Computed properties of Li3AgI4 (Amm2)

This crystal was derived from Li3AgI4 (I-42m) by rearranging the Li and Ag atoms into a pattern of space group Amm2.

HSE06: hybrid DFT (our DFT code), gave the structure
r2SCAN: meta-GGA DFT (our DFT code), relaxed for itself
r2SCAN+SOC: meta-GGA DFT (our DFT code), at the HSE06 geometry

Computing times, on virtual CPUs of a shared AMD EPYC server
Method | k-points | One run
HSE06 (our DFT code) | 6×4×4 | 2.8 min on 4 CPUs
r2SCAN (our DFT code) | 6×4×4 | 87 s on 1 CPU
r2SCAN+SOC (our DFT code) | 6×4×4 | 2.2 min on 6 CPUs
DSH (VASP) | 3×2×2 | not given
One run is the wall time to compute the 8-atom cell from scratch, at fixed geometry with those k-points, plus any analysis of its bands, orbitals and charges, which differs between methods. One run of DSH (VASP) leaves out the run for its permittivity.

The formation energy's elemental references include the I2 molecule.

Property | Method and value
Band gap (eV) | HSE06 gives 3.96, r2SCAN gives 3.35, r2SCAN+SOC gives 3.17
Formation energy (eV/atom) | HSE06 gives −1.192, r2SCAN gives −1.239
Volume per atom (Å³) | HSE06 gives 33.69, r2SCAN gives 33.57
Harmonic-mean electron mass (m_e) | HSE06 gives 0.295, r2SCAN gives 0.302, r2SCAN+SOC gives 0.302
Harmonic-mean hole mass (m_e) | HSE06 gives 0.82, r2SCAN gives 0.89, r2SCAN+SOC gives 0.73

In HSE06 the gap is direct. The hybrid DSH in the program VASP disagrees on the band gap, giving 5.42 eV.

At 0 K, PBEsol in our DFT code finds a vibration that is very soft or unstable.

The crystal is orthorhombic (Amm2). Its primitive cell in fractional coordinates:
a, b, c = 4.581, 7.897, 7.897 Å; α, β, γ = 70.65°, 90°, 90°
Li 0 0.9975 0.0029
Li 0 0.5029 0.4975
Li 0.5 0.5013 0.0013
Ag 0.5 0.9987 0.4987
I 0 0.6246 0.1246
I 0 0.1314 0.6314
I 0.5 0.6155 0.6281
I 0.5 0.1281 0.1155

Li has 4 I at 2.77 to 2.79 Å; Ag has 4 I at 2.85 to 2.86 Å.